Relaxed structures: Ru2Pt

In Ru2Pt, one Ru atom in 18 was replaced by Mn, Ni or Pd. All runs used one cell of 27 atoms, in which the atoms and the lattice relaxed.

Mn substituting for Ru in Ru2Pt (Immm), 1 in 18, spin-polarized, relaxed in PBE:
{"group": "Imm2", "cell": {"a": 8.168, "b": 11.469, "c": 8.271}, "sites": [["Mn", "2b", 0, 0.5, 0.8403], ["Pt", "2b", 0, 0.5, 0.1627], ["Pt", "4c", 0.1669, 0, 0.6664], ["Pt", "4d", 0, 0.1662, 0.1667], ["Pt", "8e", 0.1658, 0.3354, 0.6679], ["Ru", "2b", 0, 0.5, 0.4876], ["Ru", "4c", 0.1647, 0, 0.3439], ["Ru", "4c", 0.1672, 0, 0.9906], ["Ru", "4d", 0, 0.1675, 0.4914], ["Ru", "4d", 0, 0.168, 0.8426], ["Ru", "8e", 0.1668, 0.3326, 0.9923], ["Ru", "8e", 0.1668, 0.3333, 0.3414]]}

Mn substituting for Ru in Ru2Pt (Immm), 1 in 18, spin-polarized, relaxed in r2SCAN:
{"group": "Imm2", "cell": {"a": 8.118, "b": 11.41, "c": 8.223}, "sites": [["Mn", "2b", 0, 0.5, 0.5034], ["Pt", "2b", 0, 0.5, 0.8287], ["Pt", "4c", 0.167, 0, 0.333], ["Pt", "4d", 0, 0.166, 0.8336], ["Pt", "8e", 0.1662, 0.3352, 0.3346], ["Ru", "2b", 0, 0.5, 0.1532], ["Ru", "4c", 0.1628, 0, 0.0111], ["Ru", "4c", 0.1672, 0, 0.6568], ["Ru", "4d", 0, 0.1679, 0.1576], ["Ru", "4d", 0, 0.1681, 0.51], ["Ru", "8e", 0.167, 0.3336, 0.008], ["Ru", "8e", 0.1683, 0.3316, 0.66]]}

Ni substituting for Ru in Ru2Pt (Immm), 1 in 18, relaxed in PBE:
{"group": "Imm2", "cell": {"a": 8.162, "b": 11.465, "c": 8.254}, "sites": [["Ni", "2b", 0, 0.5, 0.84], ["Pt", "2b", 0, 0.5, 0.1631], ["Pt", "4c", 0.167, 0, 0.6666], ["Pt", "4d", 0, 0.166, 0.1669], ["Pt", "8e", 0.1665, 0.3347, 0.6674], ["Ru", "2b", 0, 0.5, 0.4854], ["Ru", "4c", 0.1633, 0, 0.3434], ["Ru", "4c", 0.1672, 0, 0.9907], ["Ru", "4d", 0, 0.1675, 0.492], ["Ru", "4d", 0, 0.1676, 0.8427], ["Ru", "8e", 0.167, 0.3333, 0.341], ["Ru", "8e", 0.1685, 0.3319, 0.9933]]}

Ni substituting for Ru in Ru2Pt (Immm), 1 in 18, relaxed in r2SCAN:
{"group": "Imm2", "cell": {"a": 8.103, "b": 11.379, "c": 8.205}, "sites": [["Ni", "2b", 0, 0.5, 0.8403], ["Pt", "2b", 0, 0.5, 0.1628], ["Pt", "4c", 0.167, 0, 0.6666], ["Pt", "4d", 0, 0.166, 0.1669], ["Pt", "8e", 0.1664, 0.3349, 0.6676], ["Ru", "2b", 0, 0.5, 0.4848], ["Ru", "4c", 0.1631, 0, 0.344], ["Ru", "4c", 0.1672, 0, 0.9901], ["Ru", "4d", 0, 0.1676, 0.4916], ["Ru", "4d", 0, 0.1677, 0.8431], ["Ru", "8e", 0.1671, 0.3333, 0.3413], ["Ru", "8e", 0.1685, 0.3319, 0.993]]}

Pd substituting for Ru in Ru2Pt (Immm), 1 in 18, relaxed in PBE:
{"group": "Imm2", "cell": {"a": 8.189, "b": 11.51, "c": 8.268}, "sites": [["Pd", "2b", 0, 0.5, 0.8361], ["Pt", "2b", 0, 0.5, 0.1663], ["Pt", "4c", 0.1671, 0, 0.6666], ["Pt", "4d", 0, 0.166, 0.167], ["Pt", "8e", 0.168, 0.332, 0.6659], ["Ru", "2b", 0, 0.5, 0.4861], ["Ru", "4c", 0.1607, 0, 0.3432], ["Ru", "4c", 0.1674, 0, 0.991], ["Ru", "4d", 0, 0.1671, 0.4913], ["Ru", "4d", 0, 0.1673, 0.8436], ["Ru", "8e", 0.1672, 0.3339, 0.3409], ["Ru", "8e", 0.1706, 0.3304, 0.9946]]}

Pd substituting for Ru in Ru2Pt (Immm), 1 in 18, relaxed in r2SCAN:
{"group": "Imm2", "cell": {"a": 8.13, "b": 11.427, "c": 8.219}, "sites": [["Pd", "2b", 0, 0.5, 0.8361], ["Pt", "2b", 0, 0.5, 0.166], ["Pt", "4c", 0.1671, 0, 0.6667], ["Pt", "4d", 0, 0.1661, 0.167], ["Pt", "8e", 0.168, 0.332, 0.666], ["Ru", "2b", 0, 0.5, 0.4856], ["Ru", "4c", 0.1605, 0, 0.3437], ["Ru", "4c", 0.1675, 0, 0.9906], ["Ru", "4d", 0, 0.1671, 0.4908], ["Ru", "4d", 0, 0.1673, 0.8441], ["Ru", "8e", 0.1673, 0.3339, 0.3412], ["Ru", "8e", 0.1709, 0.3304, 0.9944]]}
